Crystal record: Sn2GeSe3 (C2/m)

This crystal was modelled from Sn2GeSe3 (Immm) by rearranging the Ge and Sn atoms into a pattern of space group C2/m.

VASP relaxed the cell in r2SCAN, with PBE PAW potentials (Ge_d, Se, Sn_d), a 500 eV cutoff, Gaussian smearing of 0.02 eV. A copy was also relaxed with PBEsol (GPAW) and the machine-learned potential PET-MAD-S 1.6.

Computing times, on virtual CPUs of a shared AMD EPYC server
Method | k-points | One run
r2SCAN (VASP) | 4×4×4 | not given
r2SCAN (GPAW) | 4×4×4 | 13 min on 8 CPUs
PBEsol (GPAW) | 4×4×4 | 5.2 min on 2 CPUs
MS1 (VASP) | 4×4×4 | not given
r2SCANh (VASP) | 2×2×2 | not given
HSE06 (VASP) | 2×2×2 | not given
PET-MAD-S 1.6 | n/a | under 1 s on 1 CPU
One run is the wall time to compute the 12-atom cell from scratch, at fixed geometry with those k-points, plus any analysis of its bands, orbitals and charges, which differs between methods.

A machine-learned potential finds that this structure, once disturbed, distorts and gains at least 9 meV per atom.

data_Sn2GeSe3
_symmetry_space_group_name_H-M 'C2/m'
_symmetry_Int_Tables_number 12
_cell_length_a 7.234
_cell_length_b 12.445
_cell_length_c 7.219
_cell_angle_alpha 90
_cell_angle_beta 109.22
_cell_angle_gamma 90
loop_
_atom_site_label
_atom_site_fract_x
_atom_site_fract_y
_atom_site_fract_z
Ge1 0 0.3398 0
Sn1 0 0.1696 0.5
Se1 0.2535 0.1714 0.2422
Se2 0.7307 0 0.2307
Sn2 0 0 0
Sn3 0 0.5 0.5

Sn has 6 Se at 2.89 to 3.09 Å; Ge has 6 Se at 2.78 to 2.95 Å.

At 0 K, PET-MAD-S 1.6 finds it unstable, with imaginary vibration at the zone centre (down to 81i cm⁻¹).

Property | Method and value
Formation energy (eV/atom) | r2SCAN gives −0.308, PBEsol gives −0.369, PET-MAD-S 1.6 gives −0.314
Volume per atom (Å³) | r2SCAN gives 25.57, PBEsol gives 24.57, PET-MAD-S 1.6 gives 25.87

It has no band gap in r2SCAN.